Relaxed structures: MgZn2Te3

In MgZn2Te3, one Mg atom in 4 was replaced by Ag, Sb or La. All runs used one cell of 24 atoms, in which the atoms and the lattice relaxed.

Ag substituting for Mg in MgZn2Te3 (P3m1), 1 in 4, relaxed in r2SCAN (VASP):
{"group": "P3m1", "cell": {"a": 8.723, "c": 10.924}, "sites": [["Ag", "1a", 0, 0, 0.9932], ["Mg", "3d", 0.0004, 0.5002, 0.9966], ["Te", "1a", 0, 0, 0.7419], ["Te", "1b", "1/3", "2/3", 0.0956], ["Te", "1c", "2/3", "1/3", 0.4194], ["Te", "3d", 0.0008, 0.5004, 0.7409], ["Te", "3d", 0.1668, 0.3337, 0.4176], ["Te", "3d", 0.3327, 0.1663, 0.0973], ["Zn", "1b", "1/3", "2/3", 0.338], ["Zn", "1c", "2/3", "1/3", 0.6618], ["Zn", "3d", 0.1651, 0.3302, 0.6602], ["Zn", "3d", 0.3335, 0.1668, 0.3375]]}

Ag substituting for Mg in MgZn2Te3 (P3m1), 1 in 4, relaxed in PBEsol (VASP):
{"group": "P3m1", "cell": {"a": 8.653, "c": 10.868}, "sites": [["Ag", "1a", 0, 0, 0.9932], ["Mg", "3d", 0.0001, 0.5, 0.9957], ["Te", "1a", 0, 0, 0.744], ["Te", "1b", "1/3", "2/3", 0.0982], ["Te", "1c", "2/3", "1/3", 0.4188], ["Te", "3d", 0.0008, 0.5004, 0.7393], ["Te", "3d", 0.1665, 0.3331, 0.418], ["Te", "3d", 0.3297, 0.1649, 0.0978], ["Zn", "1b", "1/3", "2/3", 0.3401], ["Zn", "1c", "2/3", "1/3", 0.6608], ["Zn", "3d", 0.1646, 0.3292, 0.6599], ["Zn", "3d", 0.3337, 0.1668, 0.3376]]}

Sb substituting for Mg in MgZn2Te3 (P3m1), 1 in 4, spin-polarized, relaxed in r2SCAN (VASP):
{"group": "P3m1", "cell": {"a": 8.808, "c": 11.087}, "sites": [["Mg", "3d", 0.0056, 0.5028, 0.9872], ["Sb", "1a", 0, 0, 0.044], ["Te", "1a", 0, 0, 0.7235], ["Te", "1b", "1/3", "2/3", 0.0887], ["Te", "1c", "2/3", "1/3", 0.4298], ["Te", "3d", 0.0039, 0.5019, 0.7357], ["Te", "3d", 0.1683, 0.3366, 0.4108], ["Te", "3d", 0.3696, 0.1848, 0.1062], ["Zn", "1b", "1/3", "2/3", 0.3302], ["Zn", "1c", "2/3", "1/3", 0.6685], ["Zn", "3d", 0.1638, 0.3277, 0.6517], ["Zn", "3d", 0.3387, 0.1693, 0.3468]]}

Sb substituting for Mg in MgZn2Te3 (P3m1), 1 in 4, spin-polarized, relaxed in PBEsol (VASP):
{"group": "P3m1", "cell": {"a": 8.725, "c": 11.061}, "sites": [["Mg", "3d", 0.0054, 0.5027, 0.9856], ["Sb", "1a", 0, 0, 0.0363], ["Te", "1a", 0, 0, 0.7241], ["Te", "1b", "1/3", "2/3", 0.0908], ["Te", "1c", "2/3", "1/3", 0.4298], ["Te", "3d", 0.0042, 0.5021, 0.7341], ["Te", "3d", 0.1684, 0.3367, 0.4119], ["Te", "3d", 0.3683, 0.1842, 0.1086], ["Zn", "1b", "1/3", "2/3", 0.3312], ["Zn", "1c", "2/3", "1/3", 0.6679], ["Zn", "3d", 0.1644, 0.3288, 0.6511], ["Zn", "3d", 0.3378, 0.1689, 0.3486]]}

La substituting for Mg in MgZn2Te3 (P3m1), 1 in 4, spin-polarized, relaxed in r2SCAN (VASP):
{"group": "P3m1", "cell": {"a": 8.877, "c": 11.038}, "sites": [["La", "1a", 0, 0, 0.9686], ["Mg", "3d", 0.5013, 0.0026, 0.0005], ["Te", "1a", 0, 0, 0.6917], ["Te", "1b", "1/3", "2/3", 0.0881], ["Te", "1c", "2/3", "1/3", 0.4272], ["Te", "3d", 0.1707, 0.3414, 0.4139], ["Te", "3d", 0.3464, 0.1732, 0.1079], ["Te", "3d", 0.5003, 0.0005, 0.7446], ["Zn", "1b", "1/3", "2/3", 0.3296], ["Zn", "1c", "2/3", "1/3", 0.667], ["Zn", "3d", 0.1733, 0.3466, 0.6555], ["Zn", "3d", 0.3354, 0.1677, 0.3536]]}

La substituting for Mg in MgZn2Te3 (P3m1), 1 in 4, spin-polarized, relaxed in PBEsol (VASP):
{"group": "P3m1", "cell": {"a": 8.794, "c": 10.984}, "sites": [["La", "1a", 0, 0, 0.964], ["Mg", "3d", 0.5024, 0.0048, 0.0004], ["Te", "1a", 0, 0, 0.6871], ["Te", "1b", "1/3", "2/3", 0.088], ["Te", "1c", "2/3", "1/3", 0.4256], ["Te", "3d", 0.1712, 0.3424, 0.4148], ["Te", "3d", 0.3409, 0.1704, 0.1103], ["Te", "3d", 0.5008, 0.0016, 0.7439], ["Zn", "1b", "1/3", "2/3", 0.3282], ["Zn", "1c", "2/3", "1/3", 0.6644], ["Zn", "3d", 0.1738, 0.3477, 0.656], ["Zn", "3d", 0.3337, 0.1668, 0.3554]]}
